Relaxed structures: Ge4Si3C

In Ge4Si3C, one Ge atom in 16 (site 3 of 4) was replaced by Ga or Sn. All runs used one cell of 32 atoms, in which the atoms and the lattice relaxed.

Ge4Si3C (P3m1), relaxed in r2SCAN (VASP):
{"group": "P3m1", "cell": {"a": 3.747, "c": 12.417}, "sites": [["C", "1a", 0, 0, 0.9069], ["Ge", "1a", 0, 0, 0.0681], ["Ge", "1a", 0, 0, 0.4081], ["Ge", "1b", "1/3", "2/3", 0.6702], ["Ge", "1c", "2/3", "1/3", 0.1455], ["Si", "1a", 0, 0, 0.6], ["Si", "1b", "1/3", "2/3", 0.8637], ["Si", "1c", "2/3", "1/3", 0.3375]]}

Ge4Si3C (P3m1), relaxed in LDA (CP2K):
{"group": "P3m1", "cell": {"a": 3.69, "c": 12.278}, "sites": [["C", "1a", 0, 0, 0.0929], ["Ge", "1a", 0, 0, 0.5918], ["Ge", "1a", 0, 0, 0.9324], ["Ge", "1b", "1/3", "2/3", 0.3289], ["Ge", "1c", "2/3", "1/3", 0.8552], ["Si", "1a", 0, 0, 0.3999], ["Si", "1b", "1/3", "2/3", 0.1356], ["Si", "1c", "2/3", "1/3", 0.6633]]}

Ga substituting for Ge (site 3 of 4) in Ge4Si3C (P3m1), 1 in 16, relaxed in r2SCAN (VASP):
{"group": "P3m1", "cell": {"a": 7.468, "c": 12.491}, "sites": [["C", "1b", "1/3", "2/3", 0.0932], ["C", "3d", 0.3379, 0.169, 0.0918], ["Ga", "1a", 0, 0, 0.3277], ["Ge", "1b", "1/3", "2/3", 0.5903], ["Ge", "1b", "1/3", "2/3", 0.9333], ["Ge", "1c", "2/3", "1/3", 0.8522], ["Ge", "3d", 0.1668, 0.3335, 0.8535], ["Ge", "3d", 0.3345, 0.1673, 0.5914], ["Ge", "3d", 0.3348, 0.1674, 0.9323], ["Ge", "3d", 0.5018, 0.0036, 0.3305], ["Si", "1a", 0, 0, 0.1391], ["Si", "1b", "1/3", "2/3", 0.3986], ["Si", "1c", "2/3", "1/3", 0.6632], ["Si", "3d", 0.1667, 0.3333, 0.6625], ["Si", "3d", 0.3293, 0.1646, 0.4015], ["Si", "3d", 0.5022, 0.0044, 0.1373]]}

Ga substituting for Ge (site 3 of 4) in Ge4Si3C (P3m1), 1 in 16, relaxed in PBEsol (GPAW):
{"group": "P3m1", "cell": {"a": 7.464, "c": 12.552}, "sites": [["C", "1b", "1/3", "2/3", 0.0945], ["C", "3d", 0.3385, 0.1693, 0.0926], ["Ga", "1a", 0, 0, 0.3254], ["Ge", "1b", "1/3", "2/3", 0.5893], ["Ge", "1b", "1/3", "2/3", 0.9349], ["Ge", "1c", "2/3", "1/3", 0.8521], ["Ge", "3d", 0.1669, 0.3338, 0.8538], ["Ge", "3d", 0.3343, 0.1672, 0.5913], ["Ge", "3d", 0.3351, 0.1676, 0.9333], ["Ge", "3d", 0.5022, 0.0043, 0.3293], ["Si", "1a", 0, 0, 0.1366], ["Si", "1b", "1/3", "2/3", 0.3979], ["Si", "1c", "2/3", "1/3", 0.6637], ["Si", "3d", 0.1669, 0.3338, 0.6632], ["Si", "3d", 0.3295, 0.1648, 0.402], ["Si", "3d", 0.5025, 0.005, 0.1363]]}

Ga substituting for Ge (site 3 of 4) in Ge4Si3C (P3m1), 1 in 16, relaxed in LDA (CP2K):
{"group": "P3m1", "cell": {"a": 7.355, "c": 12.363}, "sites": [["C", "1b", "1/3", "2/3", 0.0928], ["C", "3d", 0.3374, 0.1687, 0.0912], ["Ga", "1a", 0, 0, 0.3255], ["Ge", "1b", "1/3", "2/3", 0.5902], ["Ge", "1b", "1/3", "2/3", 0.9334], ["Ge", "1c", "2/3", "1/3", 0.853], ["Ge", "3d", 0.1668, 0.3336, 0.8545], ["Ge", "3d", 0.3345, 0.1672, 0.5917], ["Ge", "3d", 0.3349, 0.1674, 0.9322], ["Ge", "3d", 0.502, 0.0039, 0.3299], ["Si", "1a", 0, 0, 0.1373], ["Si", "1b", "1/3", "2/3", 0.3986], ["Si", "1c", "2/3", "1/3", 0.6641], ["Si", "3d", 0.1668, 0.3336, 0.6635], ["Si", "3d", 0.3288, 0.1644, 0.4021], ["Si", "3d", 0.5018, 0.0036, 0.1366]]}

Sn substituting for Ge (site 3 of 4) in Ge4Si3C (P3m1), 1 in 16, relaxed in r2SCAN (VASP):
{"group": "P3m1", "cell": {"a": 7.553, "c": 12.48}, "sites": [["C", "1b", "1/3", "2/3", 0.0928], ["C", "3d", 0.3608, 0.1804, 0.091], ["Ge", "1b", "1/3", "2/3", 0.5907], ["Ge", "1b", "1/3", "2/3", 0.9341], ["Ge", "1c", "2/3", "1/3", 0.8501], ["Ge", "3d", 0.1668, 0.3337, 0.8564], ["Ge", "3d", 0.3337, 0.1669, 0.5949], ["Ge", "3d", 0.3387, 0.1693, 0.9313], ["Ge", "3d", 0.5013, 0.0025, 0.3291], ["Si", "1a", 0, 0, 0.1239], ["Si", "1b", "1/3", "2/3", 0.3971], ["Si", "1c", "2/3", "1/3", 0.6629], ["Si", "3d", 0.1673, 0.3346, 0.664], ["Si", "3d", 0.3469, 0.1734, 0.4052], ["Si", "3d", 0.5114, 0.0227, 0.1354], ["Sn", "1a", 0, 0, 0.3267]]}

Sn substituting for Ge (site 3 of 4) in Ge4Si3C (P3m1), 1 in 16, relaxed in PBEsol (GPAW):
{"group": "P3m1", "cell": {"a": 7.538, "c": 12.53}, "sites": [["C", "1b", "1/3", "2/3", 0.0947], ["C", "3d", 0.3591, 0.1795, 0.0919], ["Ge", "1b", "1/3", "2/3", 0.5898], ["Ge", "1b", "1/3", "2/3", 0.9359], ["Ge", "1c", "2/3", "1/3", 0.8502], ["Ge", "3d", 0.1671, 0.3341, 0.8566], ["Ge", "3d", 0.333, 0.1665, 0.5946], ["Ge", "3d", 0.3384, 0.1692, 0.9324], ["Ge", "3d", 0.5013, 0.0026, 0.3277], ["Si", "1a", 0, 0, 0.1223], ["Si", "1b", "1/3", "2/3", 0.3969], ["Si", "1c", "2/3", "1/3", 0.6629], ["Si", "3d", 0.1676, 0.3352, 0.6647], ["Si", "3d", 0.346, 0.173, 0.4052], ["Si", "3d", 0.5105, 0.021, 0.1343], ["Sn", "1a", 0, 0, 0.3247]]}

Sn substituting for Ge (site 3 of 4) in Ge4Si3C (P3m1), 1 in 16, relaxed in LDA (CP2K):
{"group": "P3m1", "cell": {"a": 7.429, "c": 12.344}, "sites": [["C", "1b", "1/3", "2/3", 0.0924], ["C", "3d", 0.3562, 0.1781, 0.0905], ["Ge", "1b", "1/3", "2/3", 0.5906], ["Ge", "1b", "1/3", "2/3", 0.934], ["Ge", "1c", "2/3", "1/3", 0.8519], ["Ge", "3d", 0.167, 0.3339, 0.8568], ["Ge", "3d", 0.3339, 0.1669, 0.595], ["Ge", "3d", 0.3375, 0.1688, 0.9313], ["Ge", "3d", 0.5011, 0.0023, 0.3283], ["Si", "1a", 0, 0, 0.1242], ["Si", "1b", "1/3", "2/3", 0.3976], ["Si", "1c", "2/3", "1/3", 0.6642], ["Si", "3d", 0.1674, 0.3348, 0.6645], ["Si", "3d", 0.3466, 0.1733, 0.4052], ["Si", "3d", 0.5089, 0.0178, 0.1346], ["Sn", "1a", 0, 0, 0.3266]]}
